Relaxed structures: Ag2SnAsSe4

One point defect at a time was put into Ag2SnAsSe4: As vacancy; Se vacancy (next to 3 Ag, 1 As and 2 Sn); Ag vacancy (site 1 of 2). The perfect cell has 32 atoms. Its lattice was held, and the atoms relaxed.

A neutral As vacancy in Ag2SnAsSe4 (P1), 32-atom cell, relaxed in r2SCAN:
31
Lattice="-1.8938 -5.4935 6.9013 6.2767 -6.6049 0.0498 2.1479 7.6191 6.8503" pbc="T T T"
Se 4.317 -4.759 0.908
Sn 1.77 -2.852 1.487
Se 4.345 -1.011 2.515
Se -0.141 -1.236 2.587
As 4.088 -5.611 3.216
Se 2.05 -4.221 3.964
Se 5.754 -4.132 4.19
Ag 4.163 -2.135 5.045
Ag 1.968 4.432 5.068
Ag -0.018 -2.235 5.203
Se 4.047 -7.339 6.093
Se 2.13 -0.79 6.083
Se 6.203 -0.671 6.178
Ag 6.294 -5.614 6.56
Ag 2.145 -5.469 6.846
Ag 4.115 1.04 6.764
Ag 8.316 1.032 6.943
Se 2.039 3.016 7.306
Se 0.113 -3.563 7.673
Se 4.274 -3.784 7.861
Sn 4.366 -8.385 8.532
Sn 2.089 -1.872 8.503
Sn 6.35 -1.865 8.546
Se 4.212 -0.284 9.289
Se 0.147 -0.257 9.465
As 4.042 -4.761 10.122
As 2.151 1.884 10.36
Se 6.682 -3.144 11.026
Se 2.5 -3.112 11.073
Ag 4.224 -1.178 11.882
Se 2.207 0.837 12.575

A neutral As vacancy in Ag2SnAsSe4 (P1), 32-atom cell, relaxed in PBEsol:
31
Lattice="-1.9343 -5.3976 6.6912 5.9831 -6.4899 -0.0693 2.0682 7.6286 6.7206" pbc="T T T"
Se 3.939 -4.718 0.716
Sn 1.844 -2.798 1.486
Se 4.021 -0.968 2.421
Se -0.168 -1.1 2.562
As 3.897 -5.658 3.173
Se 1.857 -4.137 3.954
Se 5.58 -4.062 4.09
Ag 3.944 -2.18 4.896
Ag 1.941 4.359 4.905
Ag -0.088 -2.16 4.992
Se 3.777 -7.067 5.696
Se 2.04 -0.641 5.814
Se 5.963 -0.469 5.762
Ag 5.977 -5.409 6.492
Ag 1.929 -5.292 6.615
Ag 3.934 1.173 6.565
Ag 7.944 1.204 6.646
Se 1.952 3.015 7.166
Se -0.023 -3.49 7.273
Se 3.959 -3.629 7.463
Sn 3.938 -8.22 8.228
Sn 1.945 -1.787 8.213
Sn 6.026 -1.691 8.207
Se 3.952 -0.025 9.021
Se 0.016 -0.059 9.153
As 3.888 -4.588 9.874
As 1.985 1.938 10.002
Se 6.111 -3.005 10.663
Se 2.264 -2.903 10.819
Ag 3.98 -1.066 11.56
Se 1.999 0.847 12.285

A neutral Se vacancy (next to 3 Ag, 1 As and 2 Sn) in Ag2SnAsSe4 (P1), 32-atom cell, relaxed in r2SCAN:
31
Lattice="-1.8938 -5.4935 6.9013 6.2767 -6.6049 0.0498 2.1479 7.6191 6.8503" pbc="T T T"
Sn 2.096 -3.163 1.649
Se -0.179 -0.931 2.31
Se 4.139 -1.49 2.534
As 4.6 -6.046 3.535
As 2.105 0.918 3.555
Se 6.312 -4.306 4.143
Se 1.824 -4.201 4.167
Ag 0.205 -2.35 4.961
Ag 4.124 -2.192 5.151
Ag 2.138 4.391 5.235
Se 4.606 -7.239 5.681
Se 6.301 -0.556 5.676
Se 2.12 -0.235 5.661
Ag 4.202 0.942 6.883
Ag 2.326 -5.586 6.958
Ag 6.295 -5.442 7.024
Se 3.986 -3.611 7.38
Se 5.978 2.832 7.379
Se 1.92 3.021 7.585
Sn 4.274 -8.513 8.503
Sn 2.12 -1.934 8.478
Sn 6.279 -1.948 8.569
Se -0.204 0.065 9.449
Se 3.858 -0.057 9.529
As 4.505 -4.912 10.418
As 2.303 1.698 10.445
Se 1.892 -2.929 11.025
Se 6.088 -3.131 11.12
Ag 4.388 -1.129 12.079
Se 2.362 0.839 12.78
Ag 6.424 -4.381 13.648

A neutral Se vacancy (next to 3 Ag, 1 As and 2 Sn) in Ag2SnAsSe4 (P1), 32-atom cell, relaxed in PBEsol:
31
Lattice="-1.9343 -5.3976 6.6912 5.9831 -6.4899 -0.0693 2.0682 7.6286 6.7206" pbc="T T T"
Se 3.79 -4.661 0.488
Sn 1.949 -2.968 1.57
Se -0.174 -0.882 2.302
Se 4.057 -1.169 2.402
As 4.155 -5.842 3.262
As 1.962 0.889 3.38
Se 5.914 -4.145 3.995
Se 1.774 -4.084 4.134
Ag 0.065 -2.291 4.832
Ag 3.887 -2.216 4.896
Ag 2.006 4.334 5.067
Se 4.235 -7.058 5.463
Se 5.924 -0.503 5.524
Se 1.991 -0.272 5.518
Ag 2.066 -5.423 6.614
Ag 5.959 -5.326 6.704
Ag 4.001 1.11 6.686
Se 3.807 -3.555 7.19
Se 1.887 2.991 7.387
Sn 4.038 -8.31 8.139
Sn 1.912 -1.839 8.208
Sn 5.94 -1.761 8.248
Se 3.694 0.04 9.205
Se -0.14 0.187 9.285
As 4.085 -4.72 9.996
As 2.009 1.878 10.066
Se 1.787 -2.874 10.759
Se 5.867 -2.937 10.807
Ag 4.047 -0.986 11.669
Se 2.089 0.873 12.419
Ag 5.992 -4.184 13.208

A neutral Ag vacancy (site 1 of 2) in Ag2SnAsSe4 (P1), 32-atom cell, relaxed in r2SCAN:
31
Lattice="-1.8938 -5.4935 6.9013 6.2767 -6.6049 0.0498 2.1479 7.6191 6.8503" pbc="T T T"
Se 4.24 -4.933 0.964
Sn 2.389 -3.131 1.565
Se 4.102 -1.443 2.645
Se -0.426 -1.129 2.656
As 4.227 -6.035 3.194
As 1.979 0.87 3.578
Se 1.815 -3.998 4.093
Se 6.417 -4.207 4.162
Ag 2.182 4.396 5.032
Ag -0.06 -2.162 5.141
Ag 4.149 -2.051 5.22
Se 6.407 -0.561 5.708
Se 1.948 -0.172 5.784
Se 4.126 -7.273 6.185
Ag 4.305 0.876 6.601
Ag 2.068 -5.537 6.817
Ag 6.106 -5.391 6.848
Se 3.903 -3.682 7.275
Se 0 -3.461 7.486
Se 2.261 2.958 7.836
Sn 2.099 -2.01 8.419
Sn 6.274 -2.033 8.519
Sn 4.366 -8.397 8.586
Se -0.128 0.127 9.34
Se 4.238 0.236 9.346
As 2.505 1.907 10.052
As 4.516 -4.944 10.462
Se 1.917 -3.058 11.018
Se 6.036 -3.116 11.022
Ag 4.323 -1.226 11.83
Se 2.419 0.212 13.027

A neutral Ag vacancy (site 1 of 2) in Ag2SnAsSe4 (P1), 32-atom cell, relaxed in PBEsol:
31
Lattice="-1.9343 -5.3976 6.6912 5.9831 -6.4899 -0.0693 2.0682 7.6286 6.7206" pbc="T T T"
Se 3.844 -4.688 0.802
Sn 1.921 -2.832 1.497
Se 3.808 -1.08 2.446
Se -0.247 -1.056 2.573
As 3.995 -5.763 3.133
As 1.896 0.799 3.322
Se 5.917 -4.104 4.032
Se 1.814 -4.022 4.092
Ag -0.042 -2.197 4.948
Ag 3.961 -2.171 4.899
Ag 2.015 4.317 4.951
Se 6.029 -0.53 5.513
Se 2.021 -0.31 5.632
Se 3.995 -6.996 5.736
Ag 4.096 1.151 6.514
Ag 1.923 -5.376 6.589
Ag 5.952 -5.324 6.56
Se 3.806 -3.55 7.188
Se -0.078 -3.477 7.307
Se 1.905 2.948 7.485
Sn 3.977 -8.212 8.191
Sn 1.927 -1.826 8.17
Sn 5.919 -1.802 8.242
Se 3.93 0.294 9.071
Se -0.118 0.182 9.156
As 2.204 1.922 9.916
As 4.129 -4.707 10.03
Se 5.76 -2.956 10.745
Se 1.759 -2.945 10.761
Ag 4.085 -1.143 11.538
Se 2.248 0.453 12.368
